Relaxed structures: GePbCSn

In GePbCSn, every Ge atom was replaced by Ti or Hf. Each began in the structure of GePbCSn, and the atoms and the lattice relaxed within its symmetry.

GePbCSn (P3m1), unstable to distortion according to a learned potential, relaxed in PBEsol (VASP):
{"group": "P3m1", "cell": {"a": 3.517, "c": 16.277}, "sites": [["C", "1a", 0, 0, 0.788], ["C", "1c", "2/3", "1/3", 0.9672], ["Ge", "1b", "1/3", "2/3", 0.181], ["Ge", "1c", "2/3", "1/3", 0.5067], ["Pb", "1a", 0, 0, 0.6432], ["Pb", "1c", "2/3", "1/3", 0.3166], ["Sn", "1b", "1/3", "2/3", 0.0136], ["Sn", "1c", "2/3", "1/3", 0.8317]]}

GePbCSn (P3m1), unstable to distortion according to a learned potential, relaxed in r2SCAN (VASP):
{"group": "P3m1", "cell": {"a": 3.554, "c": 16.375}, "sites": [["C", "1a", 0, 0, 0.7895], ["C", "1c", "2/3", "1/3", 0.9678], ["Ge", "1b", "1/3", "2/3", 0.1801], ["Ge", "1c", "2/3", "1/3", 0.5083], ["Pb", "1a", 0, 0, 0.643], ["Pb", "1c", "2/3", "1/3", 0.3135], ["Sn", "1b", "1/3", "2/3", 0.0135], ["Sn", "1c", "2/3", "1/3", 0.8322]]}

GePbCSn (P3m1), unstable to distortion according to a learned potential, relaxed in PBE (SIESTA):
{"group": "P3m1", "cell": {"a": 3.595, "c": 16.696}, "sites": [["C", "1a", 0, 0, 0.7897], ["C", "1c", "2/3", "1/3", 0.9676], ["Ge", "1b", "1/3", "2/3", 0.1801], ["Ge", "1c", "2/3", "1/3", 0.5055], ["Pb", "1a", 0, 0, 0.6432], ["Pb", "1c", "2/3", "1/3", 0.3162], ["Sn", "1b", "1/3", "2/3", 0.0133], ["Sn", "1c", "2/3", "1/3", 0.8325]]}

TiPbCSn (P3m1), spin-polarized, unstable to distortion according to a learned potential, relaxed in PBEsol (VASP):
{"group": "P3m1", "cell": {"a": 3.414, "c": 16.196}, "sites": [["C", "1a", 0, 0, 0.7771], ["C", "1c", "2/3", "1/3", 0.9596], ["Pb", "1a", 0, 0, 0.6394], ["Pb", "1c", "2/3", "1/3", 0.3344], ["Sn", "1b", "1/3", "2/3", 0.0151], ["Sn", "1c", "2/3", "1/3", 0.8276], ["Ti", "1b", "1/3", "2/3", 0.1905], ["Ti", "1c", "2/3", "1/3", 0.5043]]}

TiPbCSn (P3m1), spin-polarized, unstable to distortion according to a learned potential, relaxed in PBE (SIESTA):
{"group": "P3m1", "cell": {"a": 3.489, "c": 16.505}, "sites": [["C", "1a", 0, 0, 0.7784], ["C", "1c", "2/3", "1/3", 0.9601], ["Pb", "1a", 0, 0, 0.6392], ["Pb", "1c", "2/3", "1/3", 0.3339], ["Sn", "1b", "1/3", "2/3", 0.0149], ["Sn", "1c", "2/3", "1/3", 0.8278], ["Ti", "1b", "1/3", "2/3", 0.1896], ["Ti", "1c", "2/3", "1/3", 0.5041]]}

HfPbCSn (P3m1), unstable to distortion according to a learned potential, relaxed in PBEsol (VASP):
{"group": "P3m1", "cell": {"a": 3.406, "c": 16.799}, "sites": [["C", "1a", 0, 0, 0.7798], ["C", "1c", "2/3", "1/3", 0.956], ["Hf", "1b", "1/3", "2/3", 0.1855], ["Hf", "1c", "2/3", "1/3", 0.5068], ["Pb", "1a", 0, 0, 0.6473], ["Pb", "1c", "2/3", "1/3", 0.3347], ["Sn", "1b", "1/3", "2/3", 0.0091], ["Sn", "1c", "2/3", "1/3", 0.8287]]}

HfPbCSn (P3m1), unstable to distortion according to a learned potential, relaxed in r2SCAN (VASP):
{"group": "P3m1", "cell": {"a": 3.442, "c": 16.897}, "sites": [["C", "1a", 0, 0, 0.781], ["C", "1c", "2/3", "1/3", 0.9562], ["Hf", "1b", "1/3", "2/3", 0.1855], ["Hf", "1c", "2/3", "1/3", 0.5068], ["Pb", "1a", 0, 0, 0.6473], ["Pb", "1c", "2/3", "1/3", 0.3343], ["Sn", "1b", "1/3", "2/3", 0.0081], ["Sn", "1c", "2/3", "1/3", 0.8288]]}

HfPbCSn (P3m1), unstable to distortion according to a learned potential, relaxed in PBE (SIESTA):
{"group": "P3m1", "cell": {"a": 3.468, "c": 17.115}, "sites": [["C", "1a", 0, 0, 0.781], ["C", "1c", "2/3", "1/3", 0.9565], ["Hf", "1b", "1/3", "2/3", 0.1843], ["Hf", "1c", "2/3", "1/3", 0.5059], ["Pb", "1a", 0, 0, 0.647], ["Pb", "1c", "2/3", "1/3", 0.3346], ["Sn", "1b", "1/3", "2/3", 0.0095], ["Sn", "1c", "2/3", "1/3", 0.8291]]}

HfPbCSn (P3m1), held on the lattice of GePbCSn, relaxed in PBEsol (VASP):
{"group": "P3m1", "cell": {"a": 3.517, "c": 16.279}, "sites": [["C", "1a", 0, 0, 0.782], ["C", "1c", "2/3", "1/3", 0.9586], ["Hf", "1b", "1/3", "2/3", 0.1864], ["Hf", "1c", "2/3", "1/3", 0.5066], ["Pb", "1a", 0, 0, 0.6458], ["Pb", "1c", "2/3", "1/3", 0.3328], ["Sn", "1b", "1/3", "2/3", 0.0081], ["Sn", "1c", "2/3", "1/3", 0.8276]]}

HfPbCSn (P3m1), held on the lattice of GePbCSn, relaxed in PBE (SIESTA):
{"group": "P3m1", "cell": {"a": 3.595, "c": 16.695}, "sites": [["C", "1a", 0, 0, 0.7831], ["C", "1c", "2/3", "1/3", 0.9589], ["Hf", "1b", "1/3", "2/3", 0.1849], ["Hf", "1c", "2/3", "1/3", 0.506], ["Pb", "1a", 0, 0, 0.6458], ["Pb", "1c", "2/3", "1/3", 0.3329], ["Sn", "1b", "1/3", "2/3", 0.0082], ["Sn", "1c", "2/3", "1/3", 0.8282]]}
